Monoclinic MoW5Pt2 from first principles

MoW5Pt2 was derived from Mo3Ag (P2/m; itself made from Mo by substitution) by replacing Ag by Pt, then replacing 83.3% of the Mo by W in an ordered pattern.

The DFT code relaxed the cell in r2SCAN, with the DFT code's soft PAW datasets, plane waves to 500 eV, Gaussian smearing of 0.1 eV. A copy was also relaxed with the hybrid HSEsol, PBEsol and the machine-learned potential MACE-MPA-0.

Computing times, on virtual CPUs of a shared AMD EPYC server
Method | k-points | One run
r2SCAN | 9×9×7 | 2.2 min on 1 CPU
PBEsol | 9×9×7 | 77 s on 1 CPU
r2SCAN+SOC | 9×9×7 | 1.8 min on 4 CPUs
HSEsol | 7×7×6 | 58 s on 6 CPUs
MACE-MPA-0 | n/a | under 1 s on 1 CPU
One run is the wall time to compute the 8-atom cell from scratch, at fixed geometry with those k-points, plus any analysis of its bands, orbitals and charges, which differs between methods.

HSEsol tends to make a metal's bands too wide and its moments too large, so a GGA is often nearer to measurement. HSEsol is HSE06's screened hybrid on PBEsol in place of PBE. The density of states is a broadened average over interpolated bands, and can be 20% or more from the value at the Fermi level itself.

The crystal is monoclinic (C2/m). Its primitive cell in extended XYZ format, in Å:
8
Lattice="-2.6853 4.187 0.2701 -2.6853 -4.187 0.2701 1.2621 0 5.465" pbc="T T T"
W 0 0 0
W -3.523 2.089 1.727
W -3.523 -2.089 1.727
W -0.585 2.089 4.278
W -0.585 -2.089 4.278
Mo -2.685 0 0.27
Pt 0.631 0 2.733
Pt -2.054 0 3.003

Property | Method and value
Formation energy (eV/atom) | r2SCAN gives 0.090, PBEsol gives 0.054, MACE-MPA-0 gives 0.053
Volume per atom (Å³) | r2SCAN gives 15.72, HSEsol gives 15.32, PBEsol gives 15.50, MACE-MPA-0 gives 15.80
Bulk modulus (GPa) | PBEsol gives 306, MACE-MPA-0 gives 263
Density of states within 0.4 eV of E_F (states/eV per atom) | r2SCAN gives 0.71, HSEsol gives 0.57, PBEsol gives 0.76
Shear modulus (GPa) | PBEsol gives 116, MACE-MPA-0 gives 68
Debye temperature from elasticity (K) | PBEsol gives 333, MACE-MPA-0 gives 256

It has no band gap in r2SCAN, and the states at the Fermi level are mainly W d. It has none in HSEsol either. The force field EAM has no result, as it relaxes the crystal to another structure.

At 0 K, r2SCAN finds no imaginary vibration at the zone centre. In r2SCAN it is unstable against its elements.